Co4Al5Si (C2/m)

The starting structure is a calculated one from the Alexandria database (agm006125324).

How was it computed?
r2SCAN: meta-GGA DFT (our DFT code), gave the structure
HSE06: hybrid DFT (our DFT code), at the r2SCAN geometry
PBEsol: plane-wave DFT (our DFT code), relaxed for itself

Computing times, on virtual CPUs of a shared AMD EPYC server
Method | k-points | One run
r2SCAN (our DFT code) | 8×8×6 | 73 s on 1 CPU
r2SCAN (VASP) | 8×8×6 | not given
PBEsol (our DFT code) | 8×8×6 | 78 s on 1 CPU
r2SCAN (our DFT code, second run) | 8×8×6 | 69 s on 1 CPU
r2SCAN-L (VASP) | 8×8×6 | not given
HSE06 (our DFT code) | 8×8×6 | 52 s on 8 CPUs
One run is the wall time to compute the 10-atom cell from scratch, at fixed geometry with those k-points, plus any analysis of its bands, orbitals and charges, which differs between methods.

The properties listed below are for a state with no moment on Co. HSE06 tends to make a metal's bands too wide and its moments too large, so a GGA is often nearer to measurement. The density of states is a broadened average over interpolated bands, and can be 20% or more from the value at the Fermi level itself.

Where are the atoms?
The crystal is monoclinic (C2/m). Its primitive cell in JSON:
{"lattice_angstrom": [[6.0035, -1.9809, 0.0068], [6.0035, 1.9809, 0.0068], [-0.1264, 0.0, 5.464]], "species": ["Al", "Al", "Al", "Al", "Al", "Si", "Co", "Co", "Co", "Co"], "fractional": [[0.0, 0.0, 0.0], [0.3269, 0.3269, 0.5116], [0.6731, 0.6731, 0.4884], [0.3282, 0.3282, 0.9939], [0.6718, 0.6718, 0.0061], [0.0, 0.0, 0.5], [0.1573, 0.1573, 0.7425], [0.8427, 0.8427, 0.2575], [0.4918, 0.4918, 0.26], [0.5082, 0.5082, 0.74]]}

What does the calculation predict?
Formation energy (eV/atom): r2SCAN gives −0.400, PBEsol gives −0.500
Volume per atom (Å³): r2SCAN gives 13.00, PBEsol gives 12.97
Bulk modulus (GPa): PBEsol gives 159
Density of states at E_F (states/eV per atom): r2SCAN gives 0.54, HSE06 gives 0.39, PBEsol gives 0.57

It has no band gap in r2SCAN, and the states at the Fermi level are mainly Co d. It has none in HSE06 either.

What is known of its stability?
At 0 K, PBEsol finds no imaginary vibration at the zone centre.